Relaxed structures: Mg2Zn3O5

In Mg2Zn3O5, one Zn atom in 9 (site 2 of 2) was replaced by Al or Fe. All runs used one cell of 30 atoms, in which the atoms and the lattice relaxed.

Al substituting for Zn (site 2 of 2) in Mg2Zn3O5 (Imm2), 1 in 9, relaxed in PBEsol (VASP):
30
Lattice="-4.5482 -3.2354 0 4.5479 -6.4704 0 -2.2741 -1.6177 8.0588" pbc="T T T"
O -1.025 -8.232 0
Zn 0.024 -6.462 0
O -1.127 -4.839 0
Al -4.519 -3.226 0
Zn 0.044 -3.239 0
O -1.016 -1.47 0
O -3.503 -3.219 1.486
Zn 2.29 -8.069 1.611
O 1.134 -6.477 1.627
Zn -2.261 -4.864 1.61
Zn 2.291 -4.865 1.619
O 1.153 -3.246 1.625
Mg -0.033 -9.707 3.205
O -1.137 -8.09 3.248
Mg -0.036 -6.464 3.217
O -1.164 -4.845 3.243
Mg -0.028 -3.246 3.206
O -1.151 -1.629 3.248
Mg -2.31 -8.081 4.842
O -3.438 -6.463 4.816
O 1.137 -6.472 4.811
O -3.425 -3.246 4.81
Mg 2.241 -8.09 4.853
Mg -2.302 -4.863 4.853
Zn 0.016 -9.687 6.448
O -1.14 -8.094 6.432
Zn -4.535 -6.482 6.448
Zn 0.016 -6.483 6.439
O -1.122 -4.864 6.434
O -5.778 -4.837 6.572

Fe substituting for Zn (site 2 of 2) in Mg2Zn3O5 (Imm2), 1 in 9, spin-polarized, relaxed in PBEsol (VASP):
30
Lattice="-4.5752 -3.2314 0 4.5773 -6.4657 0 -2.2876 -1.6157 8.044" pbc="T T T"
Fe 0.017 -9.681 0
Zn 0.024 -6.462 0
O 3.442 -4.87 0
O -1.129 -4.848 0
Zn 0.025 -3.233 0
O -1.124 -1.589 0
O 1.142 -6.47 1.623
Zn -2.268 -4.86 1.615
Zn 2.287 -4.849 1.624
O -3.427 -3.231 1.592
O 1.144 -3.232 1.621
Zn -2.273 -1.604 1.623
Mg -0.018 -9.695 3.204
O -1.144 -8.085 3.237
Mg -0.028 -6.467 3.212
O -1.149 -4.85 3.241
Mg -0.027 -3.235 3.208
O -1.142 -1.614 3.243
Mg -2.316 -8.082 4.832
Mg 2.27 -8.08 4.84
O -3.436 -6.465 4.803
O 1.143 -6.47 4.807
Mg -2.315 -4.851 4.836
O -3.43 -3.23 4.801
O -1.146 -8.085 6.421
Zn -4.556 -6.476 6.429
Zn -0.001 -6.465 6.42
O -1.144 -4.848 6.423
Zn -4.56 -3.22 6.421
O -5.714 -4.847 6.452
